Crystal record: Ta4GaSiN2 (P-6m2)

Ta4GaSiN2 was derived from V4GaSiN2 (P-6m2) by replacing V by Ta.

How was it computed?
The geometry is from r2SCAN (our DFT code, 500 eV cutoff) under symmetry constraints. Values from PBEsol (our DFT code) follow a separate relaxation.

Computing times, on virtual CPUs of a shared AMD EPYC server
Method | k-points | One run
r2SCAN (our DFT code) | 15×15×3 | 56 s on 1 CPU
PBEsol (our DFT code) | 15×15×3 | 35 s on 1 CPU
TM (VASP) | 15×15×3 | not given
MS2 (GPAW) | 15×15×3 | not given
HSE06 (our DFT code) | 12×12×3 | 46 s on 6 CPUs
HSE12 (our DFT code) | 12×12×3 | 47 s on 6 CPUs
One run is the wall time to compute the 8-atom cell from scratch, at fixed geometry with those k-points, plus any analysis of its bands, orbitals and charges, which differs between methods.

The resistivity is only the part that phonons cause in a perfect, ordered crystal, by the Boltzmann equation with harmonic phonons and no thermal expansion. In tests, half of 74 compounds measured 1.1 to 2 times r2SCAN's value, or 1.2 to 2.1 times PBEsol's, in part from their defects. A quarter measured more, carbides often several times as much, and a few about a third less than was computed. Spin-orbit coupling is left out, and can matter with Ta: in tests with Ta, W, Re, Ir and Pt, leaving it out put the resistivity 4 to 36% low. With a mean free path under about 3 nm a real metal's resistivity begins to saturate. That is left out, and may be why PBEsol puts titanium's and vanadium's about 25% high. Vanadium's is 60% high in r2SCAN, which makes its coupling too strong. The mean over directions is the inverse of the mean conductivity, and is near a polycrystal's value.

What does the calculation predict?
Property | r2SCAN | PBEsol
Formation energy (eV/atom) | −0.656 | −0.713
Volume per atom (Å³) | 13.41 | 13.26
Resistivity from phonons at 300 K (mean over directions), in μΩ cm | n/a | 53.5
Bulk modulus (GPa) | n/a | 242

It has no band gap in r2SCAN, and the states at the Fermi level are mainly Ta d. It has none in HSE06 or HSE12 either.

What is known of its stability?
At 0 K, r2SCAN finds an imaginary vibration in a supercell of 576 atoms, which may only come from too few k-points, though PBEsol finds no imaginary vibration in a supercell of 400 atoms.

Where are the atoms?
{"space_group": "P-6m2 (No. 187)", "abc_angstrom": [2.982, 2.982, 13.936], "angles": [90, 90, 120], "sites": [["N", "2h", 0.3333, 0.6667, 0.2569], ["Si", "1b", 0, 0, 0.5], ["Ta", "2i", 0.6667, 0.3333, 0.3543], ["Ta", "2g", 0, 0, 0.1584], ["Ga", "1e", 0.6667, 0.3333, 0]]}